Relaxed structures: TaW3

In TaW3, every Ta atom was replaced by Al, Ni or Mo. Each began in the structure of TaW3, and the atoms and the lattice relaxed within its symmetry.

NiW3 (Fm-3m), held on the lattice of TaW3, spin-polarized, relaxed in PBEsol (GPAW):
{"group": "Fm-3m", "cell": {"a": 6.36}, "sites": [["Ni", "4a", 0, 0, 0], ["W", "4b", 0, 0, 0.5], ["W", "8c", 0.25, 0.25, 0.25]]}
